Relaxed structures: TmCd

In TmCd, every Tm atom was replaced by Y, Ag or Er. Each began in the structure of TmCd, and the atoms and the lattice relaxed within its symmetry.

YCd (Pm-3m), relaxed in LDA (VASP):
{"group": "Pm-3m", "cell": {"a": 3.646}, "sites": [["Cd", "1b", 0.5, 0.5, 0.5], ["Y", "1a", 0, 0, 0]]}

ErCd (Pm-3m), spin-polarized, relaxed in LDA (VASP):
{"group": "Pm-3m", "cell": {"a": 3.641}, "sites": [["Cd", "1b", 0.5, 0.5, 0.5], ["Er", "1a", 0, 0, 0]]}

ErCd (Pm-3m), spin-polarized, relaxed in r2SCAN (VASP):
{"group": "Pm-3m", "cell": {"a": 3.714}, "sites": [["Cd", "1b", 0.5, 0.5, 0.5], ["Er", "1a", 0, 0, 0]]}

YCd (Pm-3m), held on the lattice of TmCd, relaxed in LDA (VASP):
{"group": "Pm-3m", "cell": {"a": 3.633}, "sites": [["Cd", "1b", 0.5, 0.5, 0.5], ["Y", "1a", 0, 0, 0]]}

YCd (Pm-3m), held on the lattice of TmCd, relaxed in r2SCAN (VASP):
{"group": "Pm-3m", "cell": {"a": 3.729}, "sites": [["Cd", "1b", 0.5, 0.5, 0.5], ["Y", "1a", 0, 0, 0]]}
